Computed properties of Ba3TaNbO8 (R3m)

This crystal was built from Ba3Nb2O8 (R-3m) by replacing 50% of the Nb by Ta in an ordered pattern.

Structure relaxed by PBEsol in the program VASP. Also run on that structure: the hybrid HSE06@PBE (GPAW) and r2SCAN (GPAW). Relaxed separately: the machine-learned potential SevenNet-l3i5+D3(BJ).

Computing times, on virtual CPUs of a shared server
Method | k-points | One run
PBEsol (VASP) | 6×6×6 | not given
r2SCAN (GPAW) | 6×6×6 | 25 min on 8 CPUs
HSE06@PBE (GPAW) | 3×3×3 | 5 min on 8 CPUs
SevenNet-l3i5+D3(BJ) | n/a | under 1 s on 1 CPU
One run is the wall time to compute the 13-atom cell from scratch, at fixed geometry with those k-points, plus any analysis of its bands, orbitals and charges, which differs between methods.

The crystal is trigonal (R3m). Its primitive cell in POSCAR format:
Ba3TaNbO8
1.0
0 -5.2255 -3.017
0 5.2255 -3.017
7.1172 1.7418 3.017
O Ta Nb Ba
8 1 1 3
Direct
0.0378 0.7705 0.305
0.5345 0.2672 0.305
0.0378 0.2672 0.305
0.9632 0.2311 0.6953
0.4642 0.7321 0.6953
0.9632 0.7321 0.6953
0.6392 0.3196 0.9588
0.36 0.68 0.0401
0.8121 0.406 0.2181
0.1881 0.5941 0.7822
0.9998 0.9999 0.9997
0.6011 0.8005 0.4016
0.3992 0.1996 0.5988

Ta has 4 O at 1.85 to 1.86 Å; Nb has 4 O at 1.84 to 1.85 Å.

At 0 K, SevenNet-l3i5+D3(BJ) finds it unstable, with imaginary vibration at the zone centre (down to 74i cm⁻¹).

Property | Method and value
Band gap (eV) | PBEsol gives 4.45, HSE06@PBE gives 6.14, r2SCAN gives 5.27
Formation energy (eV/atom) | PBEsol gives −2.990, SevenNet-l3i5+D3(BJ) gives −2.948
Volume per atom (Å³) | PBEsol gives 17.26, SevenNet-l3i5+D3(BJ) gives 17.73
Harmonic-mean electron mass (m_e) | PBEsol gives 0.426

In PBEsol the gap is indirect; the valence edge is mainly O p.